Relaxed structures: RuNiGaAl

In RuNiGaAl, every Al atom was replaced by Mg or Si. Each began in the structure of RuNiGaAl, and the atoms and the lattice relaxed within its symmetry.

RuNiGaAl (Pmmm), relaxed in optB86b-vdW (VASP):
{"group": "Pmmm", "cell": {"a": 3.034, "b": 4.093, "c": 4.112}, "sites": [["Al", "1d", 0.5, 0, 0.5], ["Ga", "1f", 0.5, 0.5, 0], ["Ni", "1a", 0, 0, 0], ["Ru", "1g", 0, 0.5, 0.5]]}

RuNiGaAl (Pmmm), relaxed in BEEF-vdW (VASP):
{"group": "Pmmm", "cell": {"a": 3.054, "b": 4.127, "c": 4.15}, "sites": [["Al", "1d", 0.5, 0, 0.5], ["Ga", "1f", 0.5, 0.5, 0], ["Ni", "1a", 0, 0, 0], ["Ru", "1g", 0, 0.5, 0.5]]}

RuNiGaMg (Pmmm), relaxed in optB86b-vdW (VASP):
{"group": "Pmmm", "cell": {"a": 3.175, "b": 4.057, "c": 4.176}, "sites": [["Ga", "1d", 0.5, 0, 0.5], ["Mg", "1f", 0.5, 0.5, 0], ["Ni", "1a", 0, 0, 0], ["Ru", "1g", 0, 0.5, 0.5]]}

RuNiGaMg (Pmmm), relaxed in BEEF-vdW (VASP):
{"group": "Pmmm", "cell": {"a": 3.204, "b": 4.106, "c": 4.232}, "sites": [["Ga", "1d", 0.5, 0, 0.5], ["Mg", "1f", 0.5, 0.5, 0], ["Ni", "1a", 0, 0, 0], ["Ru", "1g", 0, 0.5, 0.5]]}

RuNiGaMg (Pmmm), relaxed in HSE06 (our DFT code):
{"group": "Pmmm", "cell": {"a": 3.148, "b": 4.04, "c": 4.187}, "sites": [["Ga", "1d", 0.5, 0, 0.5], ["Mg", "1f", 0.5, 0.5, 0], ["Ni", "1a", 0, 0, 0], ["Ru", "1g", 0, 0.5, 0.5]]}

RuNiGaSi (Pmmm), relaxed in PBEsol (our DFT code):
{"group": "Pmmm", "cell": {"a": 2.919, "b": 4.037, "c": 4.158}, "sites": [["Ga", "1f", 0.5, 0.5, 0], ["Ni", "1a", 0, 0, 0], ["Ru", "1g", 0, 0.5, 0.5], ["Si", "1d", 0.5, 0, 0.5]]}

RuNiGaSi (Pmmm), relaxed in r2SCAN+rVV10 (our DFT code):
{"group": "Pmmm", "cell": {"a": 2.914, "b": 4.033, "c": 4.15}, "sites": [["Ga", "1f", 0.5, 0.5, 0], ["Ni", "1a", 0, 0, 0], ["Ru", "1g", 0, 0.5, 0.5], ["Si", "1d", 0.5, 0, 0.5]]}

RuNiGaSi (Pmmm), relaxed in HSE06 (our DFT code):
{"group": "Pmmm", "cell": {"a": 2.893, "b": 4.03, "c": 4.201}, "sites": [["Ga", "1f", 0.5, 0.5, 0], ["Ni", "1a", 0, 0, 0], ["Ru", "1g", 0, 0.5, 0.5], ["Si", "1d", 0.5, 0, 0.5]]}

RuNiGaSi (Pmmm), held on the lattice of RuNiGaAl, spin-polarized, relaxed in r2SCAN (our DFT code):
{"group": "Pmmm", "cell": {"a": 3.029, "b": 4.07, "c": 4.092}, "sites": [["Ga", "1f", 0.5, 0.5, 0], ["Ni", "1a", 0, 0, 0], ["Ru", "1g", 0, 0.5, 0.5], ["Si", "1d", 0.5, 0, 0.5]]}

RuNiGaSi (Pmmm), held on the lattice of RuNiGaAl, spin-polarized, relaxed in PBEsol (our DFT code):
{"group": "Pmmm", "cell": {"a": 3.019, "b": 4.067, "c": 4.087}, "sites": [["Ga", "1f", 0.5, 0.5, 0], ["Ni", "1a", 0, 0, 0], ["Ru", "1g", 0, 0.5, 0.5], ["Si", "1d", 0.5, 0, 0.5]]}

RuNiGaSi (Pmmm), held on the lattice of RuNiGaAl, spin-polarized, relaxed in r2SCAN+rVV10 (our DFT code):
{"group": "Pmmm", "cell": {"a": 3.022, "b": 4.059, "c": 4.081}, "sites": [["Ga", "1f", 0.5, 0.5, 0], ["Ni", "1a", 0, 0, 0], ["Ru", "1g", 0, 0.5, 0.5], ["Si", "1d", 0.5, 0, 0.5]]}

RuNiGaSi (Pmmm), held on the lattice of RuNiGaAl, spin-polarized, relaxed in HSE06 (our DFT code) (doubtful):
{"group": "Pmmm", "cell": {"a": 3.03, "b": 4.06, "c": 4.085}, "sites": [["Ga", "1f", 0.5, 0.5, 0], ["Ni", "1a", 0, 0, 0], ["Ru", "1g", 0, 0.5, 0.5], ["Si", "1d", 0.5, 0, 0.5]]}
